Relaxed structures: TiSi2

In TiSi2, one Ti atom in 12 was replaced by Sc or W. All runs used one cell of 36 atoms, in which the atoms and the lattice relaxed.

Sc substituting for Ti in TiSi2 (Fddd), 1 in 12, relaxed in PBEsol (GPAW):
{"group": "C222", "cell": {"a": 8.556, "b": 14.351, "c": 8.216}, "sites": [["Sc", "2c", 0, 0.5, 0.5], ["Si", "4i", 0, 0, 0.3367], ["Si", "4j", 0, 0.5, 0.1577], ["Si", "4k", 0.25, 0.25, 0.088], ["Si", "4k", 0.25, 0.25, 0.4143], ["Si", "8l", 0.0005, 0.3313, 0.334], ["Si", "8l", 0.0005, 0.1662, 0.1638], ["Si", "8l", 0.2454, 0.0843, 0.5874], ["Si", "8l", 0.2495, 0.4165, 0.9141], ["Ti", "2a", 0, 0, 0], ["Ti", "4g", 0, 0.3327, 0], ["Ti", "4h", 0, 0.167, 0.5], ["Ti", "4k", 0.25, 0.25, 0.7512], ["Ti", "8l", 0.25, 0.4166, 0.2498]]}

W substituting for Ti in TiSi2 (Fddd), 1 in 12, relaxed in PBEsol (GPAW):
{"group": "C222", "cell": {"a": 8.501, "b": 14.274, "c": 8.175}, "sites": [["Si", "4i", 0, 0, 0.3363], ["Si", "4j", 0, 0.5, 0.1654], ["Si", "4k", 0.25, 0.25, 0.0856], ["Si", "4k", 0.25, 0.25, 0.414], ["Si", "8l", 0.0003, 0.1666, 0.8377], ["Si", "8l", 0.0005, 0.3323, 0.3356], ["Si", "8l", 0.2492, 0.0832, 0.9132], ["Si", "8l", 0.2497, 0.4155, 0.5903], ["Ti", "2a", 0, 0, 0], ["Ti", "4g", 0, 0.3338, 0], ["Ti", "4h", 0, 0.1667, 0.5], ["Ti", "4k", 0.25, 0.25, 0.7494], ["Ti", "8l", 0.2499, 0.4168, 0.2501], ["W", "2c", 0, 0.5, 0.5]]}
